Computed properties of MnNi2Si (Pm-3m)

MnNi2Si was built from FeNi2Si (Fm-3m; itself made from Co2FeSi by substitution) by replacing Fe by Mn, then rearranging the Si and Mn atoms into a pattern of space group Pm-3m.

The geometry is from PBEsol (VASP, 500 eV cutoff) under symmetry constraints. Values from the machine-learned potential PET-OMat-S follow a separate relaxation.

Computing times, on virtual CPUs of a shared server
Method | k-points | One run
PBEsol (VASP) | 6×6×6 | 2.3 min on 6 CPUs
PET-OMat-S | n/a | under 1 s on 1 CPU
One run is the wall time to compute the 16-atom cell from scratch, at fixed geometry with those k-points, plus any analysis of its bands, orbitals and charges, which differs between methods.

The density of states is a broadened average over interpolated bands, and can be 20% or more from the value at the Fermi level itself. The formation energy's elemental references include antiferromagnetic fcc Mn. Bulk MnNi2Si (Pm-3m order) was computed with parallel spins. At its relaxed geometry under PBEsol, the lower of two antiparallel starts ends about 170 meV per magnetic atom lower, so the moment, gap and stability given are not the ground state's. A review of the runs doubts the density of states, as the average over energy may be far from the value at the Fermi level itself, and can even change the other way.

The crystal is cubic (Pm-3m). Its primitive cell in POSCAR format:
MnNi2Si
1.0
0 0 5.65
5.65 0 0
0 5.65 0
Si Mn Ni
4 4 8
Direct
0.5 0.5 0.5
0.5 0 0
0 0.5 0
0.5 0.5 0
0 0 0.5
0 0 0
0 0.5 0.5
0.5 0 0.5
0.7368 0.7368 0.7632
0.7368 0.2632 0.2368
0.2632 0.7368 0.2368
0.2632 0.2632 0.7632
0.2632 0.2632 0.2368
0.2632 0.7368 0.7632
0.7368 0.2632 0.7632
0.7368 0.7368 0.2368

Property | PBEsol | PET-OMat-S
Formation energy (eV/atom) | −0.316 | −0.310
Spin moment per atom (μB) | 0.98 | n/a
Volume per atom (Å³) | 11.27 | 11.65
Density of states within 0.4 eV of E_F (states/eV per atom) | 0.70 | n/a

It has no band gap in PBEsol, and the states at the Fermi level are mainly Ni d and Mn d. In Quantum ESPRESSO, PBEsol gives a formation energy of −0.257 eV/atom, a spin moment per atom of 0.74 μB and a density of states within 0.4 eV of E_F of 0.94 states/eV per atom.

At 0 K, PET-OMat-S finds almost no stiffness against one strain. In PBEsol another ordering, of space group Fm-3m, lies 81 meV/atom lower.